Relaxed structures: NbWS3Se

Biaxial strain was applied to NbWS3Se in the (0001) plane. Positive strain is tensile. The atoms and the rest of the lattice relaxed, so that the only stress is the imposed one.

NbWS3Se (P3m1), -2% biaxial strain in the (0001) plane, relaxed in PBE+D3(BJ) (GPAW):
{"group": "P3m1", "cell": {"a": 3.185, "c": 12.275}, "sites": [["Nb", "1c", "2/3", "1/3", 0.2407], ["S", "1b", "1/3", "2/3", 0.1116], ["S", "1c", "2/3", "1/3", 0.6264], ["S", "1c", "2/3", "1/3", 0.8811], ["Se", "1b", "1/3", "2/3", 0.3864], ["W", "1b", "1/3", "2/3", 0.7538]]}

NbWS3Se (P3m1), -1% biaxial strain in the (0001) plane, relaxed in PBE+D3(BJ) (GPAW):
{"group": "P3m1", "cell": {"a": 3.217, "c": 12.23}, "sites": [["Nb", "1c", "2/3", "1/3", 0.2409], ["S", "1b", "1/3", "2/3", 0.1126], ["S", "1c", "2/3", "1/3", 0.6266], ["S", "1c", "2/3", "1/3", 0.8803], ["Se", "1b", "1/3", "2/3", 0.3861], ["W", "1b", "1/3", "2/3", 0.7535]]}

NbWS3Se (P3m1), +1% biaxial strain in the (0001) plane, relaxed in PBE+D3(BJ) (GPAW):
{"group": "P3m1", "cell": {"a": 3.282, "c": 12.156}, "sites": [["Nb", "1c", "2/3", "1/3", 0.2411], ["S", "1b", "1/3", "2/3", 0.1142], ["S", "1c", "2/3", "1/3", 0.6273], ["S", "1c", "2/3", "1/3", 0.879], ["Se", "1b", "1/3", "2/3", 0.3852], ["W", "1b", "1/3", "2/3", 0.7532]]}

NbWS3Se (P3m1), +2% biaxial strain in the (0001) plane, relaxed in PBE+D3(BJ) (GPAW):
{"group": "P3m1", "cell": {"a": 3.315, "c": 12.123}, "sites": [["Nb", "1c", "2/3", "1/3", 0.2411], ["S", "1b", "1/3", "2/3", 0.1149], ["S", "1c", "2/3", "1/3", 0.6277], ["S", "1c", "2/3", "1/3", 0.8784], ["Se", "1b", "1/3", "2/3", 0.3847], ["W", "1b", "1/3", "2/3", 0.7531]]}

NbWS3Se (P3m1), +2% biaxial strain in the (0001) plane, other dimensions held, relaxed in PBE+D3(BJ) (GPAW):
{"group": "P3m1", "cell": {"a": 3.315, "c": 12.189}, "sites": [["Nb", "1c", "2/3", "1/3", 0.2411], ["S", "1b", "1/3", "2/3", 0.1155], ["S", "1c", "2/3", "1/3", 0.6283], ["S", "1c", "2/3", "1/3", 0.8778], ["Se", "1b", "1/3", "2/3", 0.3841], ["W", "1b", "1/3", "2/3", 0.7531]]}
